Relaxed structures: B6N5P

In B6N5P, one N atom in 20 (site 2 of 3) was replaced by C or O. All runs used one cell of 48 atoms, in which the atoms and the lattice relaxed.

B6N5P (R3), relaxed in r2SCAN (VASP):
{"group": "R3", "cell": {"a": 4.629, "c": 13.295}, "sites": [["B", "3a", 0, 0, 0.1778], ["B", "3a", 0, 0, 0.4982], ["B", "3a", 0, 0, 0.835], ["B", "9b", 0.0398, 0.3373, 0.3298], ["N", "3a", 0, 0, 0.3725], ["N", "3a", 0, 0, 0.7089], ["N", "9b", 0.0113, 0.3397, 0.209], ["P", "3a", 0, 0, 0.0412]]}

C substituting for N (site 2 of 3) in B6N5P (R3), 1 in 20, relaxed in r2SCAN (VASP):
{"group": "R3", "cell": {"a": 9.26, "c": 13.335}, "sites": [["B", "3a", 0, 0, 0.165], ["B", "3a", 0, 0, 0.5024], ["B", "3a", 0, 0, 0.8221], ["B", "9b", 0.0197, 0.3506, 0.6705], ["B", "9b", 0.0217, 0.8513, 0.6721], ["B", "9b", 0.1486, 0.6676, 0.6709], ["B", "9b", 0.1648, 0.1476, 0.3369], ["B", "9b", 0.1658, 0.8324, 0.4983], ["B", "9b", 0.1667, 0.8332, 0.8353], ["B", "9b", 0.1671, 0.8325, 0.1551], ["C", "3a", 0, 0, 0.6254], ["N", "3a", 0, 0, 0.2904], ["N", "9b", 0.0053, 0.3354, 0.7908], ["N", "9b", 0.0059, 0.8349, 0.792], ["N", "9b", 0.1644, 0.6695, 0.791], ["N", "9b", 0.1646, 0.1624, 0.4557], ["N", "9b", 0.1669, 0.3339, 0.9607], ["N", "9b", 0.1678, 0.8319, 0.6246], ["P", "3a", 0, 0, 0.9585], ["P", "9b", 0.1673, 0.8319, 0.2915]]}

C substituting for N (site 2 of 3) in B6N5P (R3), 1 in 20, relaxed in PBEsol (VASP):
{"group": "R3", "cell": {"a": 9.236, "c": 13.296}, "sites": [["B", "3a", 0, 0, 0.1648], ["B", "3a", 0, 0, 0.5023], ["B", "3a", 0, 0, 0.8215], ["B", "9b", 0.0206, 0.3514, 0.6707], ["B", "9b", 0.0228, 0.852, 0.6724], ["B", "9b", 0.1477, 0.6676, 0.671], ["B", "9b", 0.1646, 0.1468, 0.3369], ["B", "9b", 0.1659, 0.8325, 0.4982], ["B", "9b", 0.1667, 0.8332, 0.8357], ["B", "9b", 0.1672, 0.8325, 0.1546], ["C", "3a", 0, 0, 0.6254], ["N", "3a", 0, 0, 0.29], ["N", "9b", 0.0053, 0.3354, 0.7909], ["N", "9b", 0.0059, 0.8348, 0.7922], ["N", "9b", 0.1644, 0.1623, 0.4557], ["N", "9b", 0.1645, 0.6695, 0.7911], ["N", "9b", 0.1669, 0.334, 0.9606], ["N", "9b", 0.1679, 0.8318, 0.6243], ["P", "3a", 0, 0, 0.9585], ["P", "9b", 0.1675, 0.8317, 0.2916]]}

O substituting for N (site 2 of 3) in B6N5P (R3), 1 in 20, spin-polarized, relaxed in r2SCAN (VASP):
{"group": "R3", "cell": {"a": 9.236, "c": 13.519}, "sites": [["B", "3a", 0, 0, 0.1638], ["B", "3a", 0, 0, 0.4811], ["B", "3a", 0, 0, 0.8255], ["B", "9b", 0.0038, 0.5028, 0.1636], ["B", "9b", 0.0186, 0.8489, 0.6782], ["B", "9b", 0.0186, 0.3503, 0.6701], ["B", "9b", 0.1484, 0.6698, 0.6707], ["B", "9b", 0.1666, 0.8328, 0.8359], ["B", "9b", 0.167, 0.1503, 0.3323], ["B", "9b", 0.1681, 0.831, 0.1535], ["N", "3a", 0, 0, 0.2878], ["N", "9b", 0.001, 0.5001, 0.6266], ["N", "9b", 0.0039, 0.3345, 0.7905], ["N", "9b", 0.0043, 0.8318, 0.7953], ["N", "9b", 0.0048, 0.5024, 0.2937], ["N", "9b", 0.1638, 0.6691, 0.7907], ["N", "9b", 0.165, 0.1632, 0.4506], ["O", "3a", 0, 0, 0.6589], ["P", "3a", 0, 0, 0.9601], ["P", "9b", 0.1691, 0.3386, 0.2891]]}

O substituting for N (site 2 of 3) in B6N5P (R3), 1 in 20, spin-polarized, relaxed in PBEsol (VASP):
{"group": "R3", "cell": {"a": 9.215, "c": 13.466}, "sites": [["B", "3a", 0, 0, 0.1635], ["B", "3a", 0, 0, 0.4808], ["B", "3a", 0, 0, 0.8246], ["B", "9b", 0.0038, 0.5028, 0.1641], ["B", "9b", 0.0195, 0.3511, 0.6705], ["B", "9b", 0.0195, 0.8494, 0.6781], ["B", "9b", 0.1476, 0.6698, 0.6708], ["B", "9b", 0.1667, 0.1493, 0.3326], ["B", "9b", 0.1668, 0.8329, 0.8363], ["B", "9b", 0.1679, 0.8312, 0.153], ["N", "3a", 0, 0, 0.2876], ["N", "9b", 0.0009, 0.5001, 0.6266], ["N", "9b", 0.0042, 0.3346, 0.7906], ["N", "9b", 0.0044, 0.8319, 0.7952], ["N", "9b", 0.0047, 0.5023, 0.2931], ["N", "9b", 0.1638, 0.6692, 0.7906], ["N", "9b", 0.1647, 0.163, 0.4511], ["O", "3a", 0, 0, 0.6577], ["P", "3a", 0, 0, 0.96], ["P", "9b", 0.1689, 0.3385, 0.2892]]}
